Relaxed structures: Ga3AsSb2

Films of Ga3AsSb2 with (11-20) faces were cut to different thicknesses. Each has the bulk's composition, and bare surfaces. Indices refer to the conventional cell of the ordered crystal (P3m1). On the cubic axes of the simpler crystal in which As and Sb aren't told apart, (11-20) is of the type {110}. The in-plane lattice was held at the bulk's, and all atoms relaxed.

Ga3AsSb2 (P3m1), relaxed in PBEsol (GPAW):
{"group": "P3m1", "cell": {"a": 4.228, "c": 10.352}, "sites": [["As", "1a", 0, 0, 0.2502], ["Ga", "1a", 0, 0, 0.0119], ["Ga", "1b", "1/3", "2/3", 0.3213], ["Ga", "1c", "2/3", "1/3", 0.6673], ["Sb", "1b", "1/3", "2/3", 0.5774], ["Sb", "1c", "2/3", "1/3", 0.922]]}

The (11-20) surface of Ga3AsSb2 (P3m1), 4.2 Å film, relaxed in PBEsol (GPAW):
12
Lattice="10.3517 0 0 0 7.3235 0 0 0 15.1141" pbc="T T F"
Sb 4.478 1.068 6.145
Sb 0.959 5.872 6.125
As 7.907 3.471 6.406
Ga 3.32 6.287 7.237
Ga 6.832 1.442 7.284
Ga 10.146 3.831 7.321
Ga 10.146 0.169 7.793
Ga 6.832 5.104 7.831
Ga 3.32 2.625 7.877
As 7.907 7.132 8.708
Sb 0.959 2.21 8.989
Sb 4.478 4.73 8.969

The (11-20) surface of Ga3AsSb2 (P3m1), 6.3 Å film, relaxed in PBEsol (GPAW):
18
Lattice="10.3517 0 0 0 7.3235 0 0 0 17.2283" pbc="T T F"
Sb 4.378 1.272 6.168
Sb 0.749 6.174 6.175
As 7.747 3.644 6.4
Ga 10.126 3.851 6.922
Ga 3.295 6.301 6.871
Ga 6.877 1.414 7.007
Ga 3.683 2.137 8.614
Sb 0.992 2.236 8.614
Sb 4.465 4.701 8.614
Ga 7.158 4.666 8.614
Ga 0.049 7.054 8.614
As 7.886 7.127 8.614
Ga 6.877 1.414 10.221
Ga 10.126 3.851 10.307
Ga 3.295 6.301 10.357
As 7.747 3.644 10.828
Sb 4.378 1.272 11.06
Sb 0.749 6.174 11.053

The (11-20) surface of Ga3AsSb2 (P3m1), 8.5 Å film, relaxed in PBEsol (GPAW):
24
Lattice="10.3517 0 0 0 7.3235 0 0 0 19.3424" pbc="T T F"
Sb 4.393 1.263 6.115
Sb 0.773 6.15 6.096
As 7.722 3.652 6.447
Ga 3.275 6.356 6.94
Ga 10.082 3.917 7.007
Ga 6.823 1.454 7.141
Ga 3.557 2.278 8.431
Ga 0 7.163 8.438
Ga 7.095 4.77 8.575
Sb 0.913 2.309 8.683
Sb 4.43 4.768 8.683
As 7.871 7.184 8.697
As 7.871 3.522 10.645
Sb 4.43 1.106 10.66
Sb 0.913 5.971 10.66
Ga 7.095 1.108 10.767
Ga 0 3.501 10.905
Ga 3.557 5.94 10.912
Ga 6.823 5.116 12.202
Ga 10.082 0.255 12.336
Ga 3.275 2.694 12.402
As 7.722 7.314 12.895
Sb 0.773 2.489 13.246
Sb 4.393 4.925 13.228
